Cubic Ba2NiWO6 from first principles

The starting structure is Materials Project mp-504723.

Method
VASP relaxed the atoms and the lattice in PBE+U, with PBE PAW potentials (O, Ni_pv, Ba_sv_GW, W_sv), a 520 eV cutoff, Gaussian smearing of 0.05 eV, U = 6.2 eV on Ni d, U = 6.2 eV on W d and 5×5×5 k-points along the computed cell's own vectors. r2SCAN was run once at that geometry, with no U, from the same starting spins. The spins are collinear and spin–orbit coupling is left out, so no moment has an orbital part. An atom's moment is the part within a sphere round it, so the atoms' moments needn't add up to the cell's. In a test, such moments on V to Ni lay typically 0.2 to 0.4 μB from measured ordered moments. In a test, a search of spin orders like the one below ended with antiparallel spins for three in four known antiferromagnets, and with parallel ones for seven in eight ferromagnets.

Computing times, on virtual CPUs of a shared server
Method | k-points | Work | Runs | Total CPU time
PBE+U (VASP) | 5×5×5 | 1 cell of 20 atoms, relaxed | 7 | 1.8 h
r2SCAN (VASP) | 5×5×5 | 1 cell of 20 atoms, fixed geometry | 1 | 47 min
A total includes any relaxation, mostly from another method's geometry, and further runs for band edges, spin states, other properties or references, whose cells and meshes can differ.

The PBE+U formation energy is against the pure elements, each relaxed by the same method but with no U on Ni or W. It includes the fitted corrections of Wang et al. (2021) that the Materials Project uses: −0.687 eV for each O, −2.541 eV for each Ni and −4.438 eV for each W. In a test on known compounds, such values lay typically 0.05 eV per atom from measured enthalpies, and over 0.18 in one case of ten. It doesn't show whether the crystal is stable against other compounds.

Structure
The crystal is cubic (Fm-3m). Its 20-atom cell in extended XYZ format, in Å:
20
Lattice="-4.0875 0 -4.0875 0 -4.0875 -4.0875 -8.1751 -4.0875 4.0875" pbc="T T T"
O -8.175 -4.088 -1.958
O -6.217 -4.088 0
O -10.133 -4.088 0
O -8.175 -6.217 -4.088
O -8.175 -4.088 1.958
O -8.175 -6.046 0
O -4.088 -4.088 -6.046
O -2.129 -4.088 -4.088
O -6.046 -4.088 -4.088
O -4.088 -2.129 -4.088
O -4.088 -4.088 -2.129
O -4.088 -1.958 0
Ni 0 0 0
Ni -4.088 -4.088 0
Ba -6.131 -6.131 -2.044
Ba -10.219 -6.131 -2.044
Ba -2.044 -2.044 -2.044
Ba -6.131 -2.044 -2.044
W -8.175 -4.088 0
W -4.088 -4.088 -4.088

Spin moments in μB, in the same order of atoms:
PBE+U: −0.02 −0.02 0.02 −0.02 0.02 0.02 0.02 0.02 −0.02 0.02 −0.02 −0.02 1.81 −1.81 0.00 0.00 0.00 0.00 0.00 0.00
r2SCAN: −0.03 −0.03 0.03 −0.03 0.03 0.03 0.03 0.03 −0.03 0.03 −0.03 −0.03 1.70 −1.70 0.00 0.00 0.00 0.00 0.00 0.00

Results
Property | Method and value
Net spin moment of the 20-atom cell | PBE+U gives 0.00 μB, r2SCAN gives 0.00 μB
Formation energy | PBE+U gives −2.613 eV/atom
Volume | PBE+U gives 13.66 Å³ per atom

In PBE+U the state given has antiparallel spins that cancel, and a gap at the computed k-points. Its spins started with sizes of 3 μB on Ni. The cell was doubled to hold this order. The crystal was first relaxed from a start with parallel spins, and two other patterns of signs were then tried at that geometry. The lower lay 6 meV per atom of Ni below the first state, so it was relaxed in its turn and is the one given. The first had parallel spins, with a net moment of 4.00 μB for this cell. So small a difference leaves the true order open. The relaxation kept the symmetry of the atoms and their starting spins. Any distortions of under 0.02 Å were then averaged out.

Experiment
The measured lattice constant a is 8.064 Å (Nomura and Kawakubo, 1962; the middle of 4 reports), while PBE+U gives 8.175 Å.